Relaxed structures: Mn2CoAl

The amount of Ag in Mn2CoAl was varied, by putting it in place of one Mn atom (next to 4 Al and 4 Mn) in cells of 32, 16 and 8 atoms. In each cell the atoms and the lattice relaxed.

Ag substituting for Mn (next to 4 Al and 4 Mn) in Mn2CoAl (F-43m), 6.25% Ag, spin-polarized, relaxed in r2SCAN (our DFT code):
{"group": "F-43m", "cell": {"a": 11.871}, "sites": [["Ag", "4a", 0, 0, 0], ["Al", "16e", 0.1249, 0.1249, 0.3751], ["Al", "16e", 0.1267, 0.1267, 0.8733], ["Co", "4c", 0.25, 0.25, 0.25], ["Co", "4d", 0.25, 0.25, 0.75], ["Co", "24f", 0, 0, 0.2517], ["Mn", "4b", 0, 0, 0.5], ["Mn", "16e", 0.1249, 0.1249, 0.6249], ["Mn", "16e", 0.1266, 0.1266, 0.1266], ["Mn", "24g", 0.0006, 0.25, 0.75]]}

Ag substituting for Mn (next to 4 Al and 4 Mn) in Mn2CoAl (F-43m), 6.25% Ag, spin-polarized, relaxed in PBEsol (our DFT code) (doubtful):
{"group": "F-43m", "cell": {"a": 11.378}, "sites": [["Ag", "4a", 0, 0, 0], ["Al", "16e", 0.1243, 0.1243, 0.3757], ["Al", "16e", 0.1278, 0.1278, 0.8722], ["Co", "4c", 0.25, 0.25, 0.25], ["Co", "4d", 0.25, 0.25, 0.75], ["Co", "24f", 0, 0, 0.2508], ["Mn", "4b", 0, 0, 0.5], ["Mn", "16e", 0.1246, 0.1246, 0.6246], ["Mn", "16e", 0.1309, 0.1309, 0.1309], ["Mn", "24g", 0.0009, 0.25, 0.25]]}

Ag substituting for Mn (next to 4 Al and 4 Mn) in Mn2CoAl (F-43m), 6.25% Ag, spin-polarized, relaxed in N12 (VASP) (doubtful):
{"group": "F-43m", "cell": {"a": 11.333}, "sites": [["Ag", "4a", 0, 0, 0], ["Al", "16e", 0.124, 0.124, 0.376], ["Al", "16e", 0.1277, 0.1277, 0.8723], ["Co", "4c", 0.25, 0.25, 0.25], ["Co", "4d", 0.25, 0.25, 0.75], ["Co", "24f", 0, 0, 0.25], ["Mn", "4b", 0, 0, 0.5], ["Mn", "16e", 0.1244, 0.1244, 0.6244], ["Mn", "16e", 0.131, 0.131, 0.131], ["Mn", "24g", 0.001, 0.25, 0.25]]}

Ag substituting for Mn (next to 4 Al and 4 Mn) in Mn2CoAl (F-43m), 6.25% Ag, spin-polarized, relaxed in r2SCAN+rVV10 (our DFT code):
{"group": "F-43m", "cell": {"a": 11.837}, "sites": [["Ag", "4a", 0, 0, 0], ["Al", "16e", 0.125, 0.125, 0.375], ["Al", "16e", 0.1265, 0.1265, 0.8735], ["Co", "4c", 0.25, 0.25, 0.25], ["Co", "4d", 0.25, 0.25, 0.75], ["Co", "24f", 0, 0, 0.2516], ["Mn", "4b", 0, 0, 0.5], ["Mn", "16e", 0.1248, 0.1248, 0.6248], ["Mn", "16e", 0.1267, 0.1267, 0.1267], ["Mn", "24g", 0.0009, 0.25, 0.75]]}

Ag substituting for Mn (next to 4 Al and 4 Mn) in Mn2CoAl (F-43m), 12.5% Ag, spin-polarized, relaxed in r2SCAN (our DFT code):
{"group": "P-43m", "cell": {"a": 5.965}, "sites": [["Ag", "1a", 0, 0, 0], ["Al", "4e", 0.2528, 0.2528, 0.7472], ["Co", "1b", 0.5, 0.5, 0.5], ["Co", "3d", 0, 0, 0.5], ["Mn", "3c", 0, 0.5, 0.5], ["Mn", "4e", 0.2533, 0.2533, 0.2533]]}

Ag substituting for Mn (next to 4 Al and 4 Mn) in Mn2CoAl (F-43m), 12.5% Ag, spin-polarized, relaxed in PBEsol (our DFT code) (doubtful):
{"group": "P-43m", "cell": {"a": 5.729}, "sites": [["Ag", "1a", 0, 0, 0], ["Al", "4e", 0.253, 0.253, 0.747], ["Co", "1b", 0.5, 0.5, 0.5], ["Co", "3d", 0, 0, 0.5], ["Mn", "3c", 0, 0.5, 0.5], ["Mn", "4e", 0.2611, 0.2611, 0.2611]]}

Ag substituting for Mn (next to 4 Al and 4 Mn) in Mn2CoAl (F-43m), 12.5% Ag, spin-polarized, relaxed in r2SCAN+rVV10 (our DFT code):
{"group": "P-43m", "cell": {"a": 5.947}, "sites": [["Ag", "1a", 0, 0, 0], ["Al", "4e", 0.2527, 0.2527, 0.7473], ["Co", "1b", 0.5, 0.5, 0.5], ["Co", "3d", 0, 0, 0.5], ["Mn", "3c", 0, 0.5, 0.5], ["Mn", "4e", 0.2533, 0.2533, 0.2533]]}

Ag substituting for Mn (next to 4 Al and 4 Mn) in Mn2CoAl (F-43m), 25% Ag, spin-polarized, relaxed in r2SCAN (our DFT code):
8
Lattice="2.9946 -2.9946 0 2.9946 2.9946 0 0 0 6.0784" pbc="T T T"
Ag 0 0 0
Co 2.995 0 0
Mn 1.497 -1.497 1.561
Al 1.497 1.497 1.55
Co 0 0 3.039
Mn 2.995 0 3.039
Al 1.497 -1.497 4.528
Mn 1.497 1.497 4.517

Ag substituting for Mn (next to 4 Al and 4 Mn) in Mn2CoAl (F-43m), 25% Ag, spin-polarized, relaxed in PBEsol (our DFT code) (doubtful):
8
Lattice="2.8569 -2.8569 0 2.8569 2.8569 0 0 0 6.0125" pbc="T T T"
Ag 0 0 0
Co 2.857 0 0
Al 1.428 1.428 1.553
Mn 1.428 -1.428 1.669
Co 0 0 3.006
Mn 2.857 0 3.006
Mn 1.428 1.428 4.343
Al 1.428 -1.428 4.459

Ag substituting for Mn (next to 4 Al and 4 Mn) in Mn2CoAl (F-43m), 25% Ag, spin-polarized, relaxed in N12 (VASP) (doubtful):
8
Lattice="2.8455 -2.8455 0 2.8455 2.8455 0 0 0 6.0112" pbc="T T T"
Ag 0 0 0
Co 2.846 0 0
Al 1.423 1.423 1.549
Mn 1.423 -1.423 1.685
Co 0 0 3.006
Mn 2.846 0 3.006
Mn 1.423 1.423 4.326
Al 1.423 -1.423 4.462

Ag substituting for Mn (next to 4 Al and 4 Mn) in Mn2CoAl (F-43m), 25% Ag, spin-polarized, relaxed in r2SCAN+rVV10 (our DFT code):
8
Lattice="2.9862 -2.9862 0 2.9862 2.9862 0 0 0 6.0551" pbc="T T T"
Ag 0 0 0
Co 2.986 0 0
Al 1.493 1.493 1.544
Mn 1.493 -1.493 1.554
Co 0 0 3.028
Mn 2.986 0 3.028
Al 1.493 -1.493 4.511
Mn 1.493 1.493 4.501
